Pb3AsClBr2 (P4/mmm)

This crystal was built from Sr3AsClBr2 (P4/mmm) by replacing Sr by Pb.

Method
VASP relaxed the cell in r2SCAN, with PBE PAW potentials (Cl, As, Br, Pb_d), a 520 eV cutoff, Gaussian smearing of 0.02 eV. A copy was also relaxed with the hybrid HSE06 (VASP), PBEsol (VASP) and the machine-learned potential PET-OMat-S.

Computing times, on virtual CPUs of a shared Intel Xeon server
Method | k-points | One run
r2SCAN (VASP) | 4×4×4 | not given
r2SCAN (GPAW) | 4×4×4 | 5.3 min on 2 CPUs
PBEsol (VASP) | 4×4×4 | not given
r2SCAN+rVV10 (VASP) | 4×4×4 | not given
TM (VASP) | 4×4×4 | not given
HSE06 (VASP) | 3×3×3 | not given
PET-OMat-S | n/a | under 1 s on 1 CPU
One run is the wall time to compute the 7-atom cell from scratch, at fixed geometry with those k-points, plus any analysis of its bands, orbitals and charges, which differs between methods. Semilocal runs correct the energies, forces and stresses of HSE06 (VASP) for a coarse k-mesh, and a single run's time leaves them out.

A machine-learned potential finds that this structure, once disturbed, distorts and gains at least 7 meV per atom. The formation energy's elemental references include the Br2 molecule.

Structure
{"space_group": "P4/mmm (No. 123)", "abc_angstrom": [6.093, 6.093, 6.172], "angles": [90, 90, 90], "sites": [["Cl", "1d", 0.5, 0.5, 0.5], ["As", "1b", 0, 0, 0.5], ["Br", "2f", 0, 0.5, 0], ["Pb", "1a", 0, 0, 0], ["Pb", "2e", 0, 0.5, 0.5]]}

Stability
At 0 K, PBEsol finds it unstable, with imaginary vibration at the zone centre (down to 83i cm⁻¹).

Properties
Formation energy (eV/atom): r2SCAN gives −0.767, HSE06 gives −0.661, PBEsol gives −0.635, PET-OMat-S gives −0.689
Volume per atom (Å³): r2SCAN gives 32.73, HSE06 gives 32.89, PBEsol gives 31.53, PET-OMat-S gives 33.73
Bulk modulus (GPa): r2SCAN gives 38, PBEsol gives 40, PET-OMat-S gives 33
Shear modulus (GPa): r2SCAN gives 18, PBEsol gives 19, PET-OMat-S gives 13
Debye temperature from elasticity (K): r2SCAN gives 171, PBEsol gives 177, PET-OMat-S gives 149
Highest TO phonon at Γ (cm⁻¹): PBEsol gives 111, PET-OMat-S gives 91

It has no band gap in r2SCAN. It has none in HSE06 either.